Relaxed structures: MgAcReO6

Films of MgAcReO6 with (11-20) faces were cut to different thicknesses. Each has the bulk's composition, and bare surfaces. The in-plane lattice was held at the bulk's, and all atoms relaxed.

The (11-20) surface of MgAcReO6 (P312), 5.2 Å film, relaxed in r2SCAN (VASP):
18
Lattice="5.2756 0 0 0 9.0723 0 0 0 17.772" pbc="T T F"
O 4.818 7.9 5.809
O 1.161 6.215 7.433
Re 5.159 7.552 7.446
O 3.968 6.068 7.687
O 1.043 8.902 7.825
O 4.952 2.72 7.96
Mg 0 4.632 8.037
Ac 2.703 1.878 8.185
O 3.795 8.568 8.401
O 1.48 4.031 9.371
Ac 2.572 6.414 9.587
Mg 0 0.096 9.735
O 0.324 7.256 9.813
O 4.233 4.366 9.947
O 1.307 1.532 10.085
O 4.115 1.678 10.339
Re 0.116 3.016 10.326
O 0.458 3.363 11.963

The (11-20) surface of MgAcReO6 (P312), 5.2 Å film, relaxed in PBEsol (VASP):
18
Lattice="5.2392 0 0 0 9.0678 0 0 0 17.772" pbc="T T F"
O 4.802 7.924 5.818
O 1.181 6.212 7.428
Re 5.134 7.553 7.463
O 3.941 6.058 7.651
O 1.053 8.918 7.841
O 4.94 2.693 8.012
Mg 0.011 4.625 8.024
Ac 2.669 1.864 8.231
O 3.747 8.559 8.402
O 1.492 4.025 9.37
Ac 2.57 6.398 9.541
Mg 5.229 0.091 9.748
O 0.299 7.227 9.76
O 4.186 4.385 9.931
O 1.299 1.524 10.121
O 4.058 1.678 10.344
Re 0.105 3.019 10.309
O 0.438 3.39 11.954

The (11-20) surface of MgAcReO6 (P312), 7.9 Å film, relaxed in r2SCAN (VASP):
27
Lattice="5.2756 0 0 0 9.0723 0 0 0 20.3896" pbc="T T F"
O 0.915 8.512 6.383
O 3.77 2.765 6.825
O 4.552 6.206 6.753
Mg 4.649 4.298 7.424
Re 0.308 7.412 7.582
Ac 2.433 1.485 7.919
O 1.46 6.104 8.019
O 0.812 3.329 8.498
O 4.154 8.115 8.509
O 1.286 8.378 9.037
O 4.116 4.559 9.419
O 4.084 1.832 9.813
Mg 0 0.209 10.195
Re 0 3.314 10.195
Ac 2.638 6.571 10.195
O 1.191 1.832 10.576
O 1.16 4.559 10.971
O 3.99 8.378 11.353
O 4.464 3.329 11.892
O 1.122 8.115 11.881
O 3.816 6.104 12.371
Ac 2.842 1.485 12.47
Re 4.968 7.412 12.808
Mg 0.626 4.298 12.965
O 1.506 2.765 13.565
O 0.723 6.206 13.636
O 4.361 8.512 14.007

The (11-20) surface of MgAcReO6 (P312), 7.9 Å film, relaxed in PBEsol (VASP):
27
Lattice="5.2392 0 0 0 9.0678 0 0 0 20.3896" pbc="T T F"
O 0.935 8.537 6.405
O 4.545 6.206 6.735
O 3.72 2.744 6.841
Mg 4.589 4.297 7.421
Re 0.33 7.409 7.591
Ac 2.393 1.479 7.958
O 1.488 6.099 8.026
O 0.8 3.322 8.487
O 4.134 8.084 8.538
O 1.309 8.382 9.039
O 4.074 4.568 9.429
O 4.042 1.833 9.818
Mg 0 0.201 10.195
Re 0 3.319 10.195
Ac 2.62 6.577 10.195
O 1.197 1.833 10.571
O 1.166 4.568 10.961
O 3.93 8.382 11.351
O 4.439 3.322 11.903
O 1.105 8.084 11.852
Ac 2.846 1.479 12.432
O 3.751 6.099 12.363
Re 4.91 7.409 12.798
Mg 0.65 4.297 12.969
O 1.519 2.744 13.548
O 0.695 6.206 13.655
O 4.304 8.537 13.984

The (11-20) surface of MgAcReO6 (P312), 10.5 Å film, relaxed in r2SCAN (VASP):
36
Lattice="5.2756 0 0 0 9.0723 0 0 0 23.0071" pbc="T T F"
O 4.656 8.015 5.972
O 4.203 2.888 7.027
Re 4.894 7.46 7.575
O 3.714 6.036 7.657
Mg 4.989 4.426 7.796
O 0.908 6.174 7.788
Ac 2.637 1.676 7.927
O 0.78 8.753 8.23
O 3.701 8.243 8.813
O 1.284 3.565 8.875
O 4.337 1.88 9.681
O 4.389 4.432 9.802
Ac 2.47 6.033 9.896
Mg 5.157 0.106 10.026
Re 0.261 3.097 10.458
O 1.345 1.595 10.656
O 0.623 7.502 10.885
O 1.362 4.306 11.389
O 3.913 8.842 11.618
O 4.653 2.966 12.122
O 3.93 6.131 12.351
Re 5.015 7.634 12.549
Mg 0.118 4.642 12.981
Ac 2.805 1.497 13.111
O 0.887 8.968 13.205
O 0.939 6.416 13.326
O 3.992 8.101 14.132
O 1.575 3.707 14.194
O 4.496 4.216 14.777
Ac 2.639 6.212 15.08
O 4.368 1.638 15.219
Mg 0.286 8.962 15.211
O 1.562 1.5 15.35
Re 0.382 2.924 15.432
O 1.072 7.424 15.981
O 0.62 3.479 17.036

The (11-20) surface of MgAcReO6 (P312), 10.5 Å film, relaxed in PBEsol (VASP):
36
Lattice="5.2392 0 0 0 9.0678 0 0 0 23.0071" pbc="T T F"
O 4.584 7.996 5.964
O 4.136 2.863 7.04
Re 4.825 7.456 7.58
O 3.65 6.019 7.656
Mg 4.929 4.411 7.794
O 0.885 6.172 7.795
Ac 2.578 1.67 7.981
O 0.755 8.762 8.211
O 3.634 8.231 8.825
O 1.278 3.585 8.874
O 4.312 1.89 9.658
O 4.338 4.44 9.819
Ac 2.423 6.005 9.86
Mg 5.122 0.11 10.021
Re 0.258 3.106 10.47
O 1.36 1.608 10.647
O 0.623 7.488 10.875
O 1.357 4.33 11.388
O 3.882 8.864 11.619
O 4.616 2.954 12.132
O 3.879 6.142 12.36
Re 4.981 7.64 12.537
Mg 0.118 4.644 12.986
Ac 2.816 1.471 13.147
O 0.901 8.974 13.189
O 0.928 6.424 13.349
O 3.961 8.119 14.133
O 1.605 3.698 14.182
O 4.484 4.228 14.796
Ac 2.661 6.204 15.027
O 4.354 1.638 15.212
Mg 0.31 8.945 15.214
O 1.59 1.485 15.351
Re 0.414 2.922 15.427
O 1.103 7.397 15.967
O 0.655 3.462 17.043
